Monoclinic Al2TaSbO8 from first principles

Al2TaSbO8 was modelled from Al2TaNbO8 (Cm; itself made from AlNbO4 by substitution) by replacing Nb by Sb.

How was it computed?
Our DFT code relaxed the cell in PBEsol, with our DFT code's soft PAW datasets, plane waves to 420 eV, Gaussian smearing of 0.02 eV. That geometry also served for the hybrid PBE0@PBE (GPAW). A copy was also relaxed with the machine-learned potential PET-OMat-S.

Computing times, on virtual CPUs of a shared Intel Xeon (Granite Rapids) server
Method | k-points | One run
PBEsol (our DFT code) | 7×7×4 | 2.2 min on 1 CPU
r2SCAN+rVV10 (our DFT code) | 7×7×4 | 4.3 min on 2 CPUs
PBE0@PBE (GPAW) | 4×4×2 | not given
PET-OMat-S | n/a | under 1 s on 1 CPU
One run is the wall time to compute the 12-atom cell from scratch, at fixed geometry with those k-points, plus any analysis of its bands, orbitals and charges, which differs between methods.

Where are the atoms?
The crystal is monoclinic (Cm). Its primitive cell in POSCAR format:
Al2TaSbO8
1.0
6.0707 -1.9065 0.0296
6.0707 1.9065 0.0296
-1.951 0 6.12
O Al Sb Ta
8 2 1 1
Direct
0.6425 0.6425 0.2068
0.3573 0.3573 0.8011
0.26 0.26 0.1397
0.737 0.737 0.8515
0.1389 0.1389 0.5229
0.8668 0.8668 0.4736
0.0598 0.0598 0.8726
0.94 0.94 0.1235
0.1989 0.1989 0.8164
0.7994 0.7994 0.1885
0.8928 0.8928 0.7741
0.1065 0.1065 0.2292

What does the calculation predict?
Property | Method and value
Band gap (eV) | PBEsol gives 2.91, PBE0@PBE gives 5.44
Formation energy (eV/atom) | PBEsol gives −2.513
Volume per atom (Å³) | PBEsol gives 11.82, PET-OMat-S gives 12.13
Bulk modulus (GPa) | PBEsol gives 181, PET-OMat-S gives 173
Harmonic-mean electron mass (m_e) | PBEsol gives 0.562

In PBEsol the gap is indirect; the valence edge is mainly O p; the conduction edge is mainly Sb s and O p.

What is known of its stability?
At 0 K, PBEsol finds no imaginary vibration at the zone centre.